Orthorhombic Zr2Mn3Ge4 from first principles

This crystal was derived from Hf2Mn3Ge4 (Fmmm) by replacing Hf by Zr.

Method
Structure relaxed by PBEsol in the program VASP. Also run on that structure: r2SCAN (GPAW). Relaxed separately: the machine-learned potential MACE-MPA-0.

Computing times, on virtual CPUs of a shared AMD EPYC server
Method | k-points | One run
PBEsol (VASP) | 8×8×8 | not given
r2SCAN (GPAW) | 8×8×8 | 32 min on 8 CPUs
r2SCAN-L (VASP) | 8×8×8 | not given
MACE-MPA-0 | n/a | under 1 s on 1 CPU
PBEsol+DMFT (w2dynamics) | 8×8×8 | not given
One run is the wall time to compute the 9-atom cell from scratch, at fixed geometry with those k-points, plus any analysis of its bands, orbitals and charges, which differs between methods. DMFT's k-points and times are for primitive cells, which can have fewer atoms, and one run covers its bands and all the iterations of its loop.

The formation energy's elemental references include antiferromagnetic fcc Mn. The density of states is a broadened average over interpolated bands, and can be 20% or more from the value at the Fermi level itself. The spins were started parallel, and another order may lie lower.

Structure
The crystal is orthorhombic (Fmmm). Its primitive cell in JSON:
{"lattice_angstrom": [[0.0, 4.4246, 6.0061], [2.5456, 0.0, 6.0061], [2.5456, 4.4246, 0.0]], "species": ["Mn", "Mn", "Mn", "Ge", "Ge", "Ge", "Ge", "Zr", "Zr"], "fractional": [[0.0, 0.0, 0.0], [0.0, 0.0, 0.5], [0.5, 0.5, 0.0], [0.3268, 0.9968, 0.0032], [0.6732, 0.0032, 0.9968], [0.9968, 0.3268, 0.6732], [0.0032, 0.6732, 0.3268], [0.3662, 0.3662, 0.6338], [0.6338, 0.6338, 0.3662]]}

Stability
At 0 K, MACE-MPA-0 finds no imaginary vibration in a supercell of 72 atoms.

Properties
Property | PBEsol | MACE-MPA-0 | r2SCAN
Formation energy (eV/atom) | −0.495 | −0.392 | n/a
Spin moment per atom (μB) | 0.55 | n/a | 0.64
Volume per atom (Å³) | 15.03 | 15.94 | n/a
Bulk modulus (GPa) | n/a | 105 | n/a
Density of states within 0.4 eV of E_F (states/eV per atom) | 0.52 | n/a | 0.36

It has no band gap in PBEsol. Dynamical mean-field theory (PBEsol+DMFT in w2dynamics; U = 6 eV and J = 0.76 eV on Mn d) describes the paramagnet at 600 K. Such results depend on U and J. The paramagnet is a bad metal, in which d electrons of Mn scatter too strongly to form quasiparticles, so it has no mass enhancement. It has unscreened d moments of up to 2.2 μB.